Relaxed structures: BaScAgSe3

Biaxial strain was applied to BaScAgSe3 in the (001) plane. Positive strain is tensile. Indices refer to the conventional cell of the ordered crystal (P21/m). The atoms and the rest of the lattice relaxed, so that the only stress is the imposed one.

BaScAgSe3 (P21/m), relaxed in r2SCAN (VASP):
{"group": "P2_1/m", "cell": {"a": 8.343, "b": 4.154, "c": 9.474, "beta": 107.4}, "sites": [["Ag", "2e", 0.0874, 0.75, 0.5923], ["Ba", "2e", 0.2199, 0.75, 0.2571], ["Sc", "2e", 0.3209, 0.25, 0.8458], ["Se", "2e", 0.1081, 0.75, 0.8731], ["Se", "2e", 0.2681, 0.25, 0.5447], ["Se", "2e", 0.4555, 0.25, 0.1438]]}

BaScAgSe3 (P21/m), -1.6% biaxial strain in the (001) plane, relaxed in r2SCAN (VASP):
{"group": "P2_1/m", "cell": {"a": 8.207, "b": 4.088, "c": 9.645, "beta": 107.6}, "sites": [["Ag", "2e", 0.0856, 0.75, 0.5953], ["Ba", "2e", 0.2288, 0.75, 0.2662], ["Sc", "2e", 0.3183, 0.25, 0.8459], ["Se", "2e", 0.1008, 0.75, 0.8698], ["Se", "2e", 0.2747, 0.25, 0.5497], ["Se", "2e", 0.4524, 0.25, 0.1391]]}

BaScAgSe3 (P21/m), -1.6% biaxial strain in the (001) plane, relaxed in PBEsol (VASP):
{"group": "P2_1/m", "cell": {"a": 8.043, "b": 4.031, "c": 9.523, "beta": 107.66}, "sites": [["Ag", "2e", 0.0848, 0.75, 0.5991], ["Ba", "2e", 0.2307, 0.75, 0.2683], ["Sc", "2e", 0.3153, 0.25, 0.8459], ["Se", "2e", 0.0964, 0.75, 0.8731], ["Se", "2e", 0.275, 0.25, 0.5501], ["Se", "2e", 0.4532, 0.25, 0.1403]]}

BaScAgSe3 (P21/m), -0.8% biaxial strain in the (001) plane, relaxed in r2SCAN (VASP):
{"group": "P2_1/m", "cell": {"a": 8.274, "b": 4.121, "c": 9.548, "beta": 107.46}, "sites": [["Ag", "2e", 0.0865, 0.75, 0.5938], ["Ba", "2e", 0.2236, 0.75, 0.261], ["Sc", "2e", 0.3197, 0.25, 0.8458], ["Se", "2e", 0.1048, 0.75, 0.8719], ["Se", "2e", 0.2713, 0.25, 0.5469], ["Se", "2e", 0.4541, 0.25, 0.1417]]}

BaScAgSe3 (P21/m), -0.8% biaxial strain in the (001) plane, relaxed in PBEsol (VASP):
{"group": "P2_1/m", "cell": {"a": 8.108, "b": 4.064, "c": 9.427, "beta": 107.52}, "sites": [["Ag", "2e", 0.0862, 0.75, 0.5977], ["Ba", "2e", 0.2253, 0.75, 0.263], ["Sc", "2e", 0.3167, 0.25, 0.8459], ["Se", "2e", 0.1007, 0.75, 0.8751], ["Se", "2e", 0.2717, 0.25, 0.5472], ["Se", "2e", 0.455, 0.25, 0.143]]}

BaScAgSe3 (P21/m), +0.8% biaxial strain in the (001) plane, relaxed in r2SCAN (VASP):
{"group": "P2_1/m", "cell": {"a": 8.41, "b": 4.188, "c": 9.415, "beta": 107.42}, "sites": [["Ag", "2e", 0.088, 0.75, 0.5909], ["Ba", "2e", 0.2173, 0.75, 0.2542], ["Sc", "2e", 0.3219, 0.25, 0.846], ["Se", "2e", 0.1107, 0.75, 0.8738], ["Se", "2e", 0.2652, 0.25, 0.543], ["Se", "2e", 0.4568, 0.25, 0.1456]]}

BaScAgSe3 (P21/m), +0.8% biaxial strain in the (001) plane, relaxed in PBEsol (VASP):
{"group": "P2_1/m", "cell": {"a": 8.241, "b": 4.13, "c": 9.293, "beta": 107.47}, "sites": [["Ag", "2e", 0.0881, 0.75, 0.5947], ["Ba", "2e", 0.2184, 0.75, 0.2559], ["Sc", "2e", 0.3192, 0.25, 0.8461], ["Se", "2e", 0.107, 0.75, 0.8768], ["Se", "2e", 0.2657, 0.25, 0.5428], ["Se", "2e", 0.4577, 0.25, 0.1472]]}

BaScAgSe3 (P21/m), +1.6% biaxial strain in the (001) plane, relaxed in r2SCAN (VASP):
{"group": "P2_1/m", "cell": {"a": 8.476, "b": 4.221, "c": 9.366, "beta": 107.48}, "sites": [["Ag", "2e", 0.0885, 0.75, 0.5894], ["Ba", "2e", 0.2154, 0.75, 0.2519], ["Sc", "2e", 0.3227, 0.25, 0.8461], ["Se", "2e", 0.1129, 0.75, 0.8743], ["Se", "2e", 0.2625, 0.25, 0.5415], ["Se", "2e", 0.458, 0.25, 0.1471]]}

BaScAgSe3 (P21/m), +1.6% biaxial strain in the (001) plane, relaxed in PBEsol (VASP):
{"group": "P2_1/m", "cell": {"a": 8.306, "b": 4.162, "c": 9.245, "beta": 107.53}, "sites": [["Ag", "2e", 0.0889, 0.75, 0.5931], ["Ba", "2e", 0.2162, 0.75, 0.2534], ["Sc", "2e", 0.3201, 0.25, 0.8462], ["Se", "2e", 0.1093, 0.75, 0.8771], ["Se", "2e", 0.263, 0.25, 0.5412], ["Se", "2e", 0.4589, 0.25, 0.1488]]}

BaScAgSe3 (P21/m), +1.6% biaxial strain in the (001) plane, other dimensions held, relaxed in r2SCAN (VASP):
{"group": "P2_1/m", "cell": {"a": 8.476, "b": 4.221, "c": 9.488, "beta": 107.67}, "sites": [["Ag", "2e", 0.0881, 0.75, 0.59], ["Ba", "2e", 0.2163, 0.75, 0.2533], ["Sc", "2e", 0.3227, 0.25, 0.8456], ["Se", "2e", 0.1122, 0.75, 0.8723], ["Se", "2e", 0.2631, 0.25, 0.5432], ["Se", "2e", 0.4565, 0.25, 0.1446]]}

BaScAgSe3 (P21/m), +1.6% biaxial strain in the (001) plane, other dimensions held, relaxed in PBEsol (VASP):
{"group": "P2_1/m", "cell": {"a": 8.306, "b": 4.162, "c": 9.366, "beta": 107.72}, "sites": [["Ag", "2e", 0.0884, 0.75, 0.5937], ["Ba", "2e", 0.2169, 0.75, 0.2547], ["Sc", "2e", 0.3202, 0.25, 0.8454], ["Se", "2e", 0.1089, 0.75, 0.8751], ["Se", "2e", 0.2635, 0.25, 0.5428], ["Se", "2e", 0.4571, 0.25, 0.1461]]}
